Relaxed structures: Ge2Ga2Te5

In Ge2Ga2Te5, every Ga atom was replaced by Al, Sc or Sb. Each began in the structure of Ge2Ga2Te5, and the atoms and the lattice relaxed within its symmetry.

Ge2Al2Te5 (P-3m1), held on the lattice of Ge2Ga2Te5, relaxed in rev-vdW-DF2 (VASP):
{"group": "P-3m1", "cell": {"a": 4.122, "c": 16.617}, "sites": [["Al", "2c", 0, 0, 0.3226], ["Ge", "2d", "1/3", "2/3", 0.8941], ["Te", "1a", 0, 0, 0], ["Te", "2d", "1/3", "2/3", 0.2121], ["Te", "2d", "1/3", "2/3", 0.5958]]}
